Relaxed structures: V2Pt9Ag

In V2Pt9Ag, one Pt atom in 18 (site 1 of 4) was replaced by Ni, Ir or Au. All runs used one cell of 24 atoms, in which the atoms and the lattice relaxed.

V2Pt9Ag (P4/mmm), spin-polarized, relaxed in r2SCAN+rVV10:
{"group": "P4/mmm", "cell": {"a": 3.898, "c": 11.732}, "sites": [["Ag", "1a", 0, 0, 0], ["Pt", "1c", 0.5, 0.5, 0], ["Pt", "2e", 0, 0.5, 0.5], ["Pt", "2h", 0.5, 0.5, 0.3374], ["Pt", "4i", 0, 0.5, 0.1756], ["V", "2g", 0, 0, 0.3282]]}

Ni substituting for Pt (site 1 of 4) in V2Pt9Ag (P4/mmm), 1 in 18, spin-polarized, relaxed in r2SCAN:
{"group": "I4/mmm", "cell": {"a": 5.516, "c": 23.49}, "sites": [["Ag", "4c", 0, 0.5, 0], ["Ni", "2a", 0, 0, 0], ["Pt", "2b", 0, 0, 0.5], ["Pt", "4e", 0, 0, 0.1682], ["Pt", "4e", 0, 0, 0.3312], ["Pt", "8f", 0.25, 0.25, 0.25], ["Pt", "16m", 0.2492, 0.2492, 0.0866], ["V", "8g", 0, 0.5, 0.1634]]}

Ni substituting for Pt (site 1 of 4) in V2Pt9Ag (P4/mmm), 1 in 18, spin-polarized, relaxed in PBEsol:
{"group": "I4/mmm", "cell": {"a": 5.487, "c": 23.212}, "sites": [["Ag", "4c", 0, 0.5, 0], ["Ni", "2a", 0, 0, 0], ["Pt", "2b", 0, 0, 0.5], ["Pt", "4e", 0, 0, 0.1685], ["Pt", "4e", 0, 0, 0.3313], ["Pt", "8f", 0.25, 0.25, 0.25], ["Pt", "16m", 0.2488, 0.2488, 0.087], ["V", "8g", 0, 0.5, 0.1629]]}

Ni substituting for Pt (site 1 of 4) in V2Pt9Ag (P4/mmm), 1 in 18, spin-polarized, relaxed in r2SCAN+rVV10:
{"group": "I4/mmm", "cell": {"a": 5.495, "c": 23.391}, "sites": [["Ag", "4c", 0, 0.5, 0], ["Ni", "2a", 0, 0, 0], ["Pt", "2b", 0, 0, 0.5], ["Pt", "4e", 0, 0, 0.1682], ["Pt", "4e", 0, 0, 0.3313], ["Pt", "8f", 0.25, 0.25, 0.25], ["Pt", "16m", 0.2491, 0.2491, 0.0864], ["V", "8g", 0, 0.5, 0.1634]]}

Ir substituting for Pt (site 1 of 4) in V2Pt9Ag (P4/mmm), 1 in 18, spin-polarized, relaxed in r2SCAN:
{"group": "I4/mmm", "cell": {"a": 5.524, "c": 23.553}, "sites": [["Ag", "4c", 0, 0.5, 0], ["Ir", "2a", 0, 0, 0], ["Pt", "2b", 0, 0, 0.5], ["Pt", "4e", 0, 0, 0.1687], ["Pt", "4e", 0, 0, 0.3318], ["Pt", "8f", 0.25, 0.25, 0.25], ["Pt", "16m", 0.249, 0.249, 0.087], ["V", "8g", 0, 0.5, 0.1641]]}

Ir substituting for Pt (site 1 of 4) in V2Pt9Ag (P4/mmm), 1 in 18, spin-polarized, relaxed in PBEsol:
{"group": "I4/mmm", "cell": {"a": 5.496, "c": 23.295}, "sites": [["Ag", "4c", 0, 0.5, 0], ["Ir", "2a", 0, 0, 0], ["Pt", "2b", 0, 0, 0.5], ["Pt", "4e", 0, 0, 0.1691], ["Pt", "4e", 0, 0, 0.3314], ["Pt", "8f", 0.25, 0.25, 0.25], ["Pt", "16m", 0.2489, 0.2489, 0.0876], ["V", "8g", 0, 0.5, 0.1636]]}

Ir substituting for Pt (site 1 of 4) in V2Pt9Ag (P4/mmm), 1 in 18, spin-polarized, relaxed in r2SCAN+rVV10:
{"group": "I4/mmm", "cell": {"a": 5.503, "c": 23.463}, "sites": [["Ag", "4c", 0, 0.5, 0], ["Ir", "2a", 0, 0, 0], ["Pt", "2b", 0, 0, 0.5], ["Pt", "4e", 0, 0, 0.1687], ["Pt", "4e", 0, 0, 0.3319], ["Pt", "8f", 0.25, 0.25, 0.25], ["Pt", "16m", 0.249, 0.249, 0.0868], ["V", "8g", 0, 0.5, 0.1641]]}

Au substituting for Pt (site 1 of 4) in V2Pt9Ag (P4/mmm), 1 in 18, spin-polarized, relaxed in r2SCAN:
{"group": "I4/mmm", "cell": {"a": 5.54, "c": 23.676}, "sites": [["Ag", "4c", 0, 0.5, 0], ["Au", "2a", 0, 0, 0], ["Pt", "2b", 0, 0, 0.5], ["Pt", "4e", 0, 0, 0.1691], ["Pt", "4e", 0, 0, 0.3302], ["Pt", "8f", 0.25, 0.25, 0.25], ["Pt", "16m", 0.2486, 0.2486, 0.4109], ["V", "8g", 0, 0.5, 0.1645]]}

Au substituting for Pt (site 1 of 4) in V2Pt9Ag (P4/mmm), 1 in 18, spin-polarized, relaxed in PBEsol:
{"group": "I4/mmm", "cell": {"a": 5.511, "c": 23.392}, "sites": [["Ag", "4c", 0, 0.5, 0], ["Au", "2a", 0, 0, 0], ["Pt", "2b", 0, 0, 0.5], ["Pt", "4e", 0, 0, 0.1692], ["Pt", "4e", 0, 0, 0.3302], ["Pt", "8f", 0.25, 0.25, 0.25], ["Pt", "16m", 0.2487, 0.2487, 0.4107], ["V", "8g", 0, 0.5, 0.164]]}

Au substituting for Pt (site 1 of 4) in V2Pt9Ag (P4/mmm), 1 in 18, spin-polarized, relaxed in r2SCAN+rVV10:
{"group": "I4/mmm", "cell": {"a": 5.519, "c": 23.568}, "sites": [["Ag", "4c", 0, 0.5, 0], ["Au", "2a", 0, 0, 0], ["Pt", "2b", 0, 0, 0.5], ["Pt", "4e", 0, 0, 0.169], ["Pt", "4e", 0, 0, 0.3303], ["Pt", "8f", 0.25, 0.25, 0.25], ["Pt", "16m", 0.2487, 0.2487, 0.4111], ["V", "8g", 0, 0.5, 0.1645]]}
